Relaxed structures: MgCd2PAs

Films of MgCd2PAs with (11-20) faces were cut to different thicknesses. Each has the bulk's composition, and bare surfaces. The in-plane lattice was held at the bulk's, and all atoms relaxed.

The (11-20) surface of MgCd2PAs (P3m1), 4.2 Å film, relaxed in PBEsol (Quantum ESPRESSO):
10
Lattice="6.8056 0 0 0 7.3061 0 0 0 15.1086" pbc="T T F"
As 5.187 6.143 6.1
Cd 2.494 5.976 6.446
P 1.58 3.477 6.546
Cd 4.288 3.718 6.835
Mg 0.063 1.386 7.237
Mg 0.063 5.039 7.872
Cd 4.288 0.065 8.273
P 1.58 7.13 8.563
Cd 2.494 2.323 8.663
As 5.187 2.49 9.008

The (11-20) surface of MgCd2PAs (P3m1), 6.3 Å film, relaxed in PBEsol (Quantum ESPRESSO):
15
Lattice="6.8056 0 0 0 7.3061 0 0 0 17.2172" pbc="T T F"
P 1.966 3.205 6.154
Cd 4.515 3.721 6.256
As 5.082 6.348 6.287
Cd 2.335 5.665 6.693
Mg 0.129 1.271 6.857
Cd 4.138 0.132 8.609
As 5.363 2.569 8.609
Cd 2.392 2.751 8.609
Mg 6.215 5.376 8.609
P 1.478 7.203 8.609
Mg 0.129 1.271 10.361
Cd 2.335 5.665 10.524
As 5.082 6.348 10.93
Cd 4.515 3.721 10.961
P 1.966 3.205 11.063

The (11-20) surface of MgCd2PAs (P3m1), 8.4 Å film, relaxed in PBEsol (Quantum ESPRESSO):
20
Lattice="6.8056 0 0 0 7.3061 0 0 0 19.3258" pbc="T T F"
As 5.236 6.195 6.122
Cd 2.528 5.998 6.403
P 1.578 3.506 6.497
Cd 4.215 3.715 6.675
Mg 0.062 1.289 6.92
Mg 6.8 4.95 8.087
Cd 4.321 0.003 8.389
P 1.546 7.208 8.456
Cd 2.402 2.407 8.712
As 5.34 2.477 8.73
Cd 2.402 6.06 10.614
As 5.34 6.13 10.596
P 1.546 3.555 10.869
Cd 4.321 3.656 10.937
Mg 6.8 1.297 11.239
Mg 0.062 4.943 12.406
Cd 4.215 0.062 12.651
P 1.578 7.159 12.828
Cd 2.528 2.345 12.923
As 5.236 2.542 13.204
